Na4SbNbAs4 (I222)

Na4SbNbAs4 was built from Na4SbVAs4 (I222; itself made from K2GeAs2 by substitution) by replacing V by Nb.

Method
PBE: plane-wave DFT (VASP), gave the structure
HSEsol: hybrid DFT (VASP), at the PBE geometry
PET-MAD-S 1.6: machine-learned potential, relaxed for itself

Computing times, on virtual CPUs of a shared server
Method | k-points | One run
PBE (VASP) | 6×6×6 | not given
MS2 (GPAW) | 6×6×6 | 7.5 min on 8 CPUs
HSEsol (VASP) | 3×3×3 | not given
PET-MAD-S 1.6 | n/a | under 1 s on 1 CPU
One run is the wall time to compute the 10-atom cell from scratch, at fixed geometry with those k-points, plus any analysis of its bands, orbitals and charges, which differs between methods.

A machine-learned potential finds that this structure, once disturbed, distorts and gains at least 8 meV per atom. The HSEsol k-mesh misses a band edge, which was reached by a step of 0.57 eV along the PBE bands.

Structure
The crystal is orthorhombic (I222). Its primitive cell in fractional coordinates:
a, b, c = 7.773, 7.773, 7.773 Å; α, β, γ = 125.38°, 128.45°, 78.41°
Na 0.7079 0.0897 0.0858
Na 0.2921 0.3779 0.3818
Na 0.9961 0.9103 0.6182
Na 0.0039 0.6221 0.9142
Nb 0.5 0 0.5
As 0.4065 0.8927 0.0758
As 0.5935 0.6693 0.4862
As 0.1831 0.1073 0.5138
As 0.8169 0.3307 0.9242
Sb 0.5 0.5 0

Stability
At 0 K, PET-MAD-S 1.6 finds a vibration that is very soft or unstable.

Properties
Property | PBE | HSEsol | PET-MAD-S 1.6
Band gap (eV) | 1.22 | 1.69 | n/a
Formation energy (eV/atom) | −0.352 | n/a | −0.419
Volume per atom (Å³) | 29.04 | n/a | 27.94

In PBE the gap is indirect; the valence edge is mainly As p and Nb d; the conduction edge is mainly Nb d.